NbV2RuN4 (P3m1)

This crystal was derived from NbMo2RuN4 (P3m1; itself made from MoN by substitution) by replacing Mo by V.

Structure relaxed by PBEsol in a DFT program. Also run on that structure: the hybrid HSE06. Relaxed separately: the machine-learned potential PET-MAD-S 1.6.

Computing times, on virtual CPUs of a shared AMD EPYC server
Method | k-points | One run
PBEsol | 16×16×4 | 45 s on 1 CPU
r2SCAN | 16×16×4 | 72 s on 1 CPU
HSE06 | 13×13×3 | 60 s on 4 CPUs
HSE12s | 13×13×3 | 60 s on 4 CPUs
PET-MAD-S 1.6 | n/a | under 1 s on 1 CPU
One run is the wall time to compute the 8-atom cell from scratch, at fixed geometry with those k-points, plus any analysis of its bands, orbitals and charges, which differs between methods.

HSE06 tends to make a metal's bands too wide and its moments too large, so a GGA is often nearer to measurement. The density of states is a broadened average over interpolated bands, and can be 20% or more from the value at the Fermi level itself.

Property | Method and value
Formation energy (eV/atom) | PBEsol gives −0.804, PET-MAD-S 1.6 gives −0.845
Volume per atom (Å³) | PBEsol gives 9.29, PET-MAD-S 1.6 gives 9.45
Bulk modulus (GPa) | PBEsol gives 341, PET-MAD-S 1.6 gives 302
Density of states at E_F (states/eV per atom) | PBEsol gives 0.56, HSE06 gives 0.44
Shear modulus (GPa) | PBEsol gives 189, PET-MAD-S 1.6 gives 179
Debye temperature from elasticity (K) | PBEsol gives 773, PET-MAD-S 1.6 gives 753
Highest phonon at Γ (cm⁻¹) | PBEsol gives 611, PET-MAD-S 1.6 gives 653

It has no band gap in PBEsol, and the states at the Fermi level are mainly V d and Ru d. It has none in HSE06 or HSE12s either.

At 0 K, PBEsol finds no imaginary vibration in a supercell of 400 atoms, though r2SCAN in a DFT program finds an imaginary vibration in a supercell of 400 atoms, which may only come from too few k-points.

The crystal is trigonal (P3m1). Its primitive cell in extended XYZ format, in Å:
8
Lattice="2.8263 0 0 -1.4132 2.4477 0 0 0 10.7397" pbc="T T T"
N 0 1.632 4.158
N 1.413 0.816 6.741
N 1.413 0.816 9.249
N 0 1.632 1.322
Nb 0 0 2.708
V 0 0 8.042
V 0 0 5.449
Ru 0 0 10.659